Relaxed structures: Nb5Mo4Ru

Films of Nb5Mo4Ru with (110) faces were cut to different thicknesses. Each has the bulk's composition, and bare surfaces. The in-plane lattice was held at the bulk's, and all atoms relaxed.

Nb5Mo4Ru (P4/mmm), relaxed in PBEsol:
{"group": "P4/mmm", "cell": {"a": 3.183, "c": 15.946}, "sites": [["Mo", "2h", 0.5, 0.5, 0.1001], ["Mo", "2h", 0.5, 0.5, 0.302], ["Nb", "1a", 0, 0, 0], ["Nb", "2g", 0, 0, 0.2017], ["Nb", "2g", 0, 0, 0.4001], ["Ru", "1d", 0.5, 0.5, 0.5]]}

The (110) surface of Nb5Mo4Ru (P4/mmm), 4.5 Å film, relaxed in r2SCAN:
20
Lattice="16.0695 0 0 0 4.5355 0 0 0 15.2512" pbc="T T F"
Nb 6.439 2.268 6.549
Nb 9.631 2.268 6.549
Mo 1.604 0 6.61
Mo 4.838 0 6.619
Mo 11.231 0 6.619
Mo 14.466 0 6.61
Nb 0 2.268 6.574
Nb 3.252 2.268 6.568
Nb 12.818 2.268 6.568
Ru 8.035 0 6.724
Ru 8.035 2.268 8.527
Mo 1.604 2.268 8.641
Mo 4.838 2.268 8.632
Mo 11.231 2.268 8.632
Mo 14.466 2.268 8.641
Nb 0 0 8.677
Nb 3.252 0 8.683
Nb 6.439 0 8.702
Nb 9.631 0 8.702
Nb 12.818 0 8.683

The (110) surface of Nb5Mo4Ru (P4/mmm), 4.5 Å film, relaxed in PBEsol:
20
Lattice="15.9462 0 0 0 4.5021 0 0 0 15.2512" pbc="T T F"
Mo 1.592 0 6.623
Mo 4.798 0 6.626
Mo 11.148 0 6.626
Mo 14.354 0 6.623
Nb 0 2.251 6.576
Nb 3.223 2.251 6.574
Nb 6.386 2.251 6.557
Nb 9.56 2.251 6.557
Nb 12.724 2.251 6.574
Ru 7.973 0 6.722
Ru 7.973 2.251 8.529
Mo 1.592 2.251 8.628
Mo 4.798 2.251 8.625
Mo 11.148 2.251 8.625
Mo 14.354 2.251 8.628
Nb 0 0 8.675
Nb 3.223 0 8.678
Nb 6.386 0 8.695
Nb 9.56 0 8.695
Nb 12.724 0 8.678

The (110) surface of Nb5Mo4Ru (P4/mmm), 6.8 Å film, relaxed in r2SCAN:
30
Lattice="16.0695 0 0 0 4.5355 0 0 0 17.5023" pbc="T T F"
Mo 1.573 0 6.523
Mo 4.781 0 6.54
Mo 11.288 0 6.54
Mo 14.497 0 6.523
Nb 0 2.268 6.485
Nb 3.19 2.268 6.513
Nb 6.412 2.268 6.533
Nb 9.657 2.268 6.533
Nb 12.88 2.268 6.513
Ru 8.035 0 6.743
Nb 0 0 8.751
Nb 3.247 0 8.751
Nb 6.44 0 8.751
Nb 9.63 0 8.751
Nb 12.822 0 8.751
Mo 1.615 2.268 8.751
Mo 4.867 2.268 8.751
Ru 8.035 2.268 8.751
Mo 11.203 2.268 8.751
Mo 14.455 2.268 8.751
Ru 8.035 0 10.759
Mo 1.573 0 10.979
Mo 4.781 0 10.963
Mo 11.288 0 10.963
Mo 14.497 0 10.979
Nb 0 2.268 11.017
Nb 3.19 2.268 10.989
Nb 6.412 2.268 10.97
Nb 9.657 2.268 10.97
Nb 12.88 2.268 10.989

The (110) surface of Nb5Mo4Ru (P4/mmm), 6.8 Å film, relaxed in PBEsol:
30
Lattice="15.9462 0 0 0 4.5021 0 0 0 17.5023" pbc="T T F"
Mo 1.568 0 6.549
Mo 14.378 0 6.549
Nb 0 2.251 6.508
Nb 3.177 2.251 6.531
Nb 6.371 2.251 6.543
Nb 9.576 2.251 6.543
Nb 12.769 2.251 6.531
Mo 4.752 0 6.559
Mo 11.194 0 6.559
Ru 7.973 0 6.747
Nb 0 0 8.751
Nb 3.217 0 8.751
Nb 6.385 0 8.751
Nb 9.562 0 8.751
Nb 12.729 0 8.751
Mo 1.602 2.251 8.751
Mo 4.825 2.251 8.751
Ru 7.973 2.251 8.751
Mo 11.122 2.251 8.751
Mo 14.344 2.251 8.751
Ru 7.973 0 10.756
Mo 4.752 0 10.944
Mo 11.194 0 10.944
Mo 1.568 0 10.953
Mo 14.378 0 10.953
Nb 0 2.251 10.995
Nb 3.177 2.251 10.972
Nb 6.371 2.251 10.96
Nb 9.576 2.251 10.96
Nb 12.769 2.251 10.972

The (110) surface of Nb5Mo4Ru (P4/mmm), 9.0 Å film, relaxed in r2SCAN:
40
Lattice="16.0695 0 0 0 4.5355 0 0 0 19.7535" pbc="T T F"
Mo 1.593 0 6.521
Mo 4.812 0 6.538
Mo 11.258 0 6.538
Mo 14.477 0 6.521
Nb 0 2.268 6.512
Nb 3.225 2.268 6.519
Nb 6.415 2.268 6.545
Nb 9.655 2.268 6.545
Nb 12.845 2.268 6.519
Ru 8.035 0 6.746
Nb 0 0 8.733
Nb 3.234 0 8.728
Nb 6.437 0 8.736
Nb 9.632 0 8.736
Nb 12.835 0 8.728
Mo 1.611 2.268 8.723
Mo 4.853 2.268 8.728
Mo 11.216 2.268 8.728
Mo 14.459 2.268 8.723
Ru 8.035 2.268 8.798
Mo 1.611 0 11.031
Mo 4.853 0 11.025
Ru 8.035 0 10.956
Mo 11.216 0 11.025
Mo 14.459 0 11.031
Nb 0 2.268 11.021
Nb 3.234 2.268 11.026
Nb 6.437 2.268 11.018
Nb 9.632 2.268 11.018
Nb 12.835 2.268 11.026
Ru 8.035 2.268 13.008
Nb 0 0 13.242
Nb 3.225 0 13.235
Nb 6.415 0 13.208
Nb 9.655 0 13.208
Nb 12.845 0 13.235
Mo 1.593 2.268 13.233
Mo 4.812 2.268 13.216
Mo 11.258 2.268 13.216
Mo 14.477 2.268 13.233

The (110) surface of Nb5Mo4Ru (P4/mmm), 9.0 Å film, relaxed in PBEsol:
40
Lattice="15.9462 0 0 0 4.5021 0 0 0 19.7535" pbc="T T F"
Nb 0 2.251 6.539
Nb 3.205 2.251 6.546
Nb 12.742 2.251 6.546
Mo 1.582 0 6.553
Mo 4.778 0 6.565
Mo 11.169 0 6.565
Mo 14.364 0 6.553
Nb 6.374 2.251 6.565
Nb 9.572 2.251 6.565
Ru 7.973 0 6.756
Nb 0 0 8.742
Nb 3.21 0 8.739
Nb 6.386 0 8.744
Nb 9.56 0 8.744
Nb 12.737 0 8.739
Mo 1.597 2.251 8.734
Mo 4.812 2.251 8.739
Mo 11.134 2.251 8.739
Mo 14.349 2.251 8.734
Ru 7.973 2.251 8.801
Mo 1.597 0 11.019
Mo 4.812 0 11.015
Ru 7.973 0 10.953
Mo 11.134 0 11.015
Mo 14.349 0 11.019
Nb 0 2.251 11.012
Nb 3.21 2.251 11.015
Nb 6.386 2.251 11.01
Nb 9.56 2.251 11.01
Nb 12.737 2.251 11.015
Ru 7.973 2.251 12.998
Nb 0 0 13.215
Nb 3.205 0 13.207
Nb 6.374 0 13.189
Nb 9.572 0 13.189
Nb 12.742 0 13.207
Mo 1.582 2.251 13.2
Mo 4.778 2.251 13.189
Mo 11.169 2.251 13.189
Mo 14.364 2.251 13.2
